Triclinic Pt2NiPdS8 from first principles

Pt2NiPdS8 was modelled from PtNiS4 (C2/m) by replacing 50% of the Ni by Pd in an ordered pattern.

Our DFT code relaxed the cell in r2SCAN+D3(BJ), with our DFT code's soft PAW datasets, plane waves to 500 eV, Gaussian smearing of 0.1 eV. A copy was also relaxed with the hybrid HSE06+D3(BJ) (our DFT code) and rVV10 (our DFT code).

Computing times, on virtual CPUs of a shared AMD EPYC server
Method | k-points | One run
r2SCAN+D3(BJ) (our DFT code) | 6×6×5 | 2.2 min on 1 CPU
rVV10 (our DFT code) | 6×6×5 | 96 s on 1 CPU
r2SCAN+rVV10 (our DFT code) | 6×6×5 | 90 s on 1 CPU
HSE06+D3(BJ) (our DFT code) | 6×6×5 | 71 s on 6 CPUs
PBEsol+DMFT (w2dynamics) | 6×6×6 | not given
One run is the wall time to compute the 12-atom cell from scratch, at fixed geometry with those k-points, plus any analysis of its bands, orbitals and charges, which differs between methods. DMFT's k-points and times are for primitive cells, which can have fewer atoms, and one run covers its bands and all the iterations of its loop.

The properties listed below are for a state with no moment on Ni. The formation energy's elemental references include the S8 molecule. HSE06+D3(BJ) (our DFT code): In tests on layered crystals, this functional made a layer's own lattice about 1% too small, and put the layers about 3% too close. HSE06+D3(BJ) tends to make a metal's bands too wide and its moments too large, so a GGA is often nearer to measurement. The density of states is a broadened average over interpolated bands, and can be 20% or more from the value at the Fermi level itself.

{"space_group": "P-1 (No. 2)", "abc_angstrom": [6.047, 6.059, 7.027], "angles": [73.17, 89.99, 60.29], "sites": [["S", "2i", 0.4585, 0.7515, 0.0618], ["S", "2i", 0.5592, 0.2408, 0.4396], ["S", "2i", 0.041, 0.2426, 0.1997], ["S", "2i", 0.0381, 0.2435, 0.6788], ["Pd", "1a", 0, 0, 0], ["Ni", "1b", 0, 0, 0.5], ["Pt", "2i", 0.499, 0.0011, 0.7471]]}

Formation energy (eV/atom): r2SCAN+D3(BJ) gives −0.435, HSE06+D3(BJ) gives −0.442, rVV10 gives −0.397
Volume per atom (Å³): r2SCAN+D3(BJ) gives 17.57, HSE06+D3(BJ) gives 16.17, rVV10 gives 18.16
Bulk modulus (GPa): r2SCAN+D3(BJ) gives 47, rVV10 gives 56
Density of states within 0.4 eV of E_F (states/eV per atom): r2SCAN+D3(BJ) gives 0.25, HSE06+D3(BJ) gives 0.17, rVV10 gives 0.32

It has no band gap in r2SCAN+D3(BJ), and the states at the Fermi level are mainly S p. It has none in HSE06+D3(BJ) either. BEEF-vdW in the program VASP has no result, as it relaxes the crystal to another structure. Dynamical mean-field theory (PBEsol+DMFT in w2dynamics; U = 8.5 eV and J = 0.93 eV on Ni d; U = 5.1 eV and J = 0.7 eV on Pd d; a static U of 3 eV on S p) describes the paramagnet at 600 K. Such results depend on U and J, and some true Mott insulators stay metals. The paramagnet is a Fermi liquid. It has a mass enhancement of 1.1 and no large unscreened d moment.

At 0 K, rVV10 finds no imaginary vibration at the zone centre.